Relaxed structures: Fe10GaAl5

One point defect at a time was put into Fe10GaAl5: Fe-on-Al antisite (next to 10 Fe); Fe vacancy (11-fold site). The perfect cell has 32 atoms. Its lattice was held, and the atoms relaxed.

Fe10GaAl5 (C2), spin-polarized, relaxed in r2SCAN:
{"group": "C2", "cell": {"a": 10.407, "b": 9.304, "c": 4.663, "beta": 116.62}, "sites": [["Al", "2b", 0, 0.9998, 0.5], ["Al", "4c", 0.1723, 0.6722, 0.4226], ["Al", "4c", 0.1723, 0.3278, 0.9227], ["Fe", "2a", 0, 0.5002, 0], ["Fe", "2b", 0, 0.4998, 0.5], ["Fe", "4c", 0.0705, 0.2361, 0.3189], ["Fe", "4c", 0.0705, 0.7639, 0.8227], ["Fe", "4c", 0.236, 0.0706, 0.9879], ["Fe", "4c", 0.2361, 0.9294, 0.484], ["Ga", "2a", 0, 0.0001, 0]]}

A neutral Fe-on-Al antisite (next to 10 Fe) in Fe10GaAl5 (C2), 32-atom cell, spin-polarized, relaxed in r2SCAN (doubtful: the cells may differ in a second way, such as a distortion that only some of them made, so their differences needn't come from the stated change):
32
Lattice="-4.652 4.652 -2.3314 -4.652 -4.652 -2.3314 -0.0002 0 9.326" pbc="T T T"
Fe -7.143 -0.602 -3.481
Fe -4.755 0.108 -2.327
Fe -7.209 0.689 -1.397
Fe -5.231 2.405 -1.331
Al -6.257 -1.56 -1.172
Fe -2.981 1.692 -1.202
Fe -2.235 -0.56 -1.009
Fe -4.006 -2.524 -0.94
Fe -4.532 -0.097 -0.01
Ga -9.18 0.092 0
Al -6.248 1.53 0.9
Fe -2.184 0.72 1.103
Fe -3.977 2.419 1.121
Fe -5.291 -2.422 1.193
Fe -7.147 -0.726 1.228
Al -2.976 -1.568 1.395
Al -0.169 -0.12 2.334
Fe -4.746 0.036 2.324
Fe -7.171 0.686 3.283
Fe -5.321 2.474 3.267
Al -3.032 1.528 3.443
Al -6.241 -1.581 3.586
Fe -3.972 -2.502 3.702
Fe -2.133 -0.748 3.767
Fe -4.575 -0.049 4.677
Ga -9.219 0.053 4.663
Al -6.253 1.662 5.615
Fe -5.296 -2.504 5.845
Fe -2.213 0.697 5.831
Fe -3.951 2.454 5.789
Al -3.077 -1.574 6.094
Al -0.143 -0.109 6.992

A neutral Fe-on-Al antisite (next to 10 Fe) in Fe10GaAl5 (C2), 32-atom cell, spin-polarized, relaxed in PBEsol:
32
Lattice="-4.5614 4.5614 -2.3044 -4.5614 -4.5614 -2.3044 -0.0001 0 9.2179" pbc="T T T"
Fe -6.983 -0.627 -3.454
Fe -4.573 0.021 -2.298
Al -6.152 -1.591 -1.185
Fe -6.967 0.62 -1.155
Fe -5.126 2.387 -1.152
Fe -3.938 -2.401 -1.142
Fe -2.948 1.624 -1.149
Fe -4.55 -0.017 -0.009
Fe -6.969 -0.664 1.135
Fe -2.183 0.652 1.113
Al -6.144 1.558 1.143
Fe -3.923 2.399 1.134
Fe -5.2 -2.387 1.155
Al -2.938 -1.597 1.16
Ga -4.559 -4.549 2.304
Fe -4.558 -0.021 2.301
Al -0.028 0.012 2.304
Fe -5.206 2.411 3.43
Fe -3.923 -2.405 3.453
Al -6.151 -1.586 3.482
Fe -2.148 -0.655 3.485
Fe -6.963 0.644 3.455
Al -2.985 1.562 3.458
Ga -9.118 0.002 4.61
Fe -4.575 0.006 4.616
Al -4.542 4.535 4.61
Fe -5.215 -2.436 5.759
Al -3.004 -1.582 5.774
Fe -2.158 0.639 5.79
Al -6.159 1.62 5.753
Fe -3.909 2.383 5.798
Fe -2.175 -0.557 8.066

A neutral Fe vacancy (11-fold site) in Fe10GaAl5 (C2), 32-atom cell, spin-polarized, relaxed in r2SCAN (doubtful: the cells may differ in a second way, such as a distortion that only some of them made, so their differences needn't come from the stated change):
31
Lattice="-4.652 4.652 -2.3314 -4.652 -4.652 -2.3314 -0.0002 0 9.326" pbc="T T T"
Fe -7.095 -0.711 -3.379
Fe -4.668 -0.287 -2.311
Al -3.277 1.652 -1.558
Fe -7.01 0.578 -1.004
Fe -5.598 2.677 -0.787
Al -5.933 -1.746 -0.708
Al -4.568 -4.169 -0.093
Fe -4.65 0.305 0.02
Al -3.35 -1.736 0.685
Fe -3.669 2.723 0.723
Fe -2.276 0.583 0.949
Fe -7.071 -0.575 1.332
Fe -5.582 -2.666 1.616
Al -5.948 1.731 1.584
Fe -4.643 -0.317 2.338
Ga -4.661 4.339 2.278
Fe -3.617 -2.694 3.038
Al -3.289 1.703 3.095
Fe -2.239 -0.605 3.276
Fe -6.991 0.528 3.65
Al -5.936 -1.79 3.938
Fe -5.54 2.691 3.915
Al -4.663 -4.275 4.649
Fe -4.647 0.27 4.67
Fe -3.682 2.679 5.436
Al -3.284 -1.76 5.51
Fe -2.291 0.564 5.612
Al -6.182 1.64 6.11
Fe -5.566 -2.582 6.335
Ga -4.669 4.354 6.957
Fe -2.276 -0.645 7.906

A neutral Fe vacancy (11-fold site) in Fe10GaAl5 (C2), 32-atom cell, spin-polarized, relaxed in PBEsol:
31
Lattice="-4.5614 4.5614 -2.3044 -4.5614 -4.5614 -2.3044 -0.0001 0 9.2179" pbc="T T T"
Fe -6.934 -0.738 -3.274
Fe -4.668 0.103 -2.322
Al -3.013 1.547 -1.283
Fe -5.232 2.507 -1.18
Al -5.684 -1.788 -1.065
Fe -6.859 0.471 -1.085
Al -4.518 -4.298 -0.004
Fe -4.498 0.096 0.012
Fe -3.717 2.506 1.005
Al -3.082 -1.703 1.071
Fe -6.899 -0.622 1.146
Fe -2.159 0.557 1.084
Al -6.042 1.651 1.136
Fe -5.322 -2.459 1.4
Fe -4.572 -0.067 2.304
Ga -4.533 4.455 2.287
Fe -6.956 0.702 3.34
Fe -2.194 -0.604 3.439
Al -3.074 1.611 3.365
Fe -3.924 -2.417 3.491
Fe -5.319 2.422 3.51
Al -6.232 -1.548 3.55
Ga -8.97 0.046 4.612
Fe -4.62 0.046 4.612
Al -4.558 4.539 4.598
Fe -5.261 -2.477 5.686
Fe -2.138 0.648 5.672
Fe -4.064 2.342 5.723
Al -6.418 1.573 5.754
Al -3.102 -1.532 5.882
Fe -2.052 -0.597 8.13
